Relaxed structures: Sn

A uniaxial stress strained pure Sn along [111]. Positive strain is tensile. The atoms and the rest of the lattice relaxed, so that the only stress is the imposed one.

Sn (Fd-3m), -1.5% uniaxial strain along [111], relaxed in PBEsol (GPAW):
{"group": "R-3m", "cell": {"a": 4.631, "c": 11.128}, "sites": [["Sn", "6c", 0, 0, 0.1262]]}

Sn (Fd-3m), +1.5% uniaxial strain along [111], relaxed in PBEsol (GPAW):
{"group": "R-3m", "cell": {"a": 4.595, "c": 11.467}, "sites": [["Sn", "6c", 0, 0, 0.3761]]}

Sn (Fd-3m), +3% uniaxial strain along [111], relaxed in PBEsol (GPAW):
{"group": "R-3m", "cell": {"a": 4.581, "c": 11.636}, "sites": [["Sn", "6c", 0, 0, 0.1229]]}

Sn (Fd-3m), +3% uniaxial strain along [111], other dimensions held, relaxed in PBEsol (GPAW):
{"group": "R-3m", "cell": {"a": 4.612, "c": 11.636}, "sites": [["Sn", "6c", 0, 0, 0.1233]]}
